Relaxed structures: TiW2Mn

The outermost plane of Ti on both faces of a (110) film of TiW2Mn was replaced by Zr, Nb or Hf. The film has 16 atoms in its cell. They relaxed, at the in-plane lattice that an earlier step gave it.

A (110) film of TiW2Mn, about 9 Å thick, spin-polarized, relaxed in PBEsol:
16
Lattice="6.1092 0 0 0 4.3199 0 0 0 19.4791" pbc="T T F"
Ti 3.036 2.16 6.441
W 4.607 0 6.499
Mn 1.495 0 6.614
W 6.087 2.16 6.622
W 3.088 0 8.62
Mn 4.589 2.16 8.63
Ti 6.101 0 8.678
W 1.544 2.16 8.663
Mn 1.534 0 10.85
W 4.599 0 10.816
Ti 3.046 2.16 10.801
W 0.033 2.16 10.859
W 3.032 0 12.857
Mn 4.55 2.16 12.865
Ti 6.091 0 13.038
W 1.553 2.16 12.98

A (110) film of TiW2Mn, about 9 Å thick, with Zr for the outermost Ti, spin-polarized, relaxed in PBEsol:
16
Lattice="6.1092 0 0 0 4.3199 0 0 0 19.5974" pbc="T T F"
Zr 2.997 2.16 6.246
W 4.671 0 6.543
Mn 1.441 0 6.705
W 6.098 2.16 6.692
W 3.087 0 8.647
W 1.547 2.16 8.737
Mn 4.596 2.16 8.693
Ti 0 0 8.753
Ti 3.054 2.16 10.844
Mn 1.541 0 10.904
W 4.602 0 10.86
W 0.032 2.16 10.951
W 3.044 0 12.905
Mn 4.496 2.16 12.893
W 1.616 2.16 13.054
Zr 6.052 0 13.351

A (110) film of TiW2Mn, about 9 Å thick, with Nb for the outermost Ti, spin-polarized, relaxed in PBEsol:
16
Lattice="6.1092 0 0 0 4.3199 0 0 0 19.5974" pbc="T T F"
W 4.609 0 6.547
Nb 3.019 2.16 6.459
Mn 1.476 0 6.687
W 6.106 2.16 6.66
W 3.084 0 8.679
Ti 6.107 0 8.734
W 1.547 2.16 8.729
Mn 4.598 2.16 8.683
Mn 1.543 0 10.914
W 4.601 0 10.868
W 0.029 2.16 10.919
Ti 3.053 2.16 10.864
W 3.052 0 12.938
Mn 4.531 2.16 12.91
Nb 6.074 0 13.138
W 1.554 2.16 13.05

A (110) film of TiW2Mn, about 9 Å thick, with Hf for the outermost Ti, spin-polarized, relaxed in PBEsol:
16
Lattice="6.1092 0 0 0 4.3199 0 0 0 19.5974" pbc="T T F"
Hf 2.996 2.16 6.301
W 4.672 0 6.535
Mn 1.446 0 6.705
W 6.102 2.16 6.689
W 3.086 0 8.643
W 1.545 2.16 8.743
Mn 4.591 2.16 8.691
Ti 0 0 8.751
Ti 3.054 2.16 10.847
Mn 1.536 0 10.907
W 4.599 0 10.855
W 0.031 2.16 10.955
W 3.047 0 12.909
Mn 4.5 2.16 12.893
W 1.618 2.16 13.062
Hf 6.05 0 13.297
